Relaxed structures: PbS

In a sheet of PbS, a fraction x of the Pb atoms was replaced by Ge. Every composition used one cell of 8 atoms with 4 of these sites, and the atoms and the in-plane lattice relaxed.

A sheet of PbS, relaxed in LDA:
8
Lattice="-4.1241 4.1241 0 -4.1241 -4.1241 0 0 0 15.9291" pbc="T T F"
Pb -5.155 -0.328 6.56
Pb -1.031 -0.328 6.56
S -3.093 -2.39 6.723
S -3.093 1.734 6.723
S -5.155 -0.328 9.206
S -1.031 -0.328 9.206
Pb -3.093 -2.39 9.369
Pb -3.093 1.734 9.369

A sheet of Pb3GeS4, unstable to distortion according to a learned potential, relaxed in LDA:
8
Lattice="-4.0489 4.0489 0 -4.0489 -4.0489 0 0 0 15.6986" pbc="T T F"
Pb -5.061 -0.322 6.332
S -3.037 -2.346 6.641
S -3.037 1.703 6.641
Ge -1.012 -0.322 6.66
S -5.061 -0.322 9.015
S -1.012 -0.322 8.977
Pb -3.037 -2.346 9.264
Pb -3.037 1.703 9.264

A sheet of PbGeS2, unstable to distortion according to a learned potential, relaxed in LDA:
8
Lattice="-3.9541 3.9541 0 -3.9446 -3.9446 0 0 0 15.5858" pbc="T T F"
Pb -4.936 -0.308 6.196
S -2.959 -2.285 6.633
Ge -0.987 -0.313 6.653
S -2.964 1.665 6.718
Ge -2.959 -2.285 8.933
S -4.936 -0.308 8.868
S -0.987 -0.313 8.953
Pb -2.964 1.665 9.389

A sheet of PbGe3S4, unstable to distortion according to a learned potential, relaxed in LDA:
8
Lattice="-3.8689 3.8689 0 -3.8689 -3.8689 0 0 0 15.4729" pbc="T T F"
S -2.902 -2.242 6.493
Ge -4.836 -0.307 6.478
Ge -0.967 -0.307 6.478
S -2.902 1.627 6.668
Ge -2.902 -2.242 8.791
S -4.836 -0.307 8.809
S -0.967 -0.307 8.809
Pb -2.902 1.627 9.363

A sheet of GeS, relaxed in LDA:
8
Lattice="-3.7924 3.7924 0 -3.7924 -3.7924 0 0 0 15.36" pbc="T T F"
S -2.844 -2.197 6.51
Ge -4.74 -0.301 6.51
Ge -0.948 -0.301 6.51
S -2.844 1.595 6.51
Ge -2.844 -2.197 8.85
Ge -2.844 1.595 8.85
S -4.74 -0.301 8.85
S -0.948 -0.301 8.85
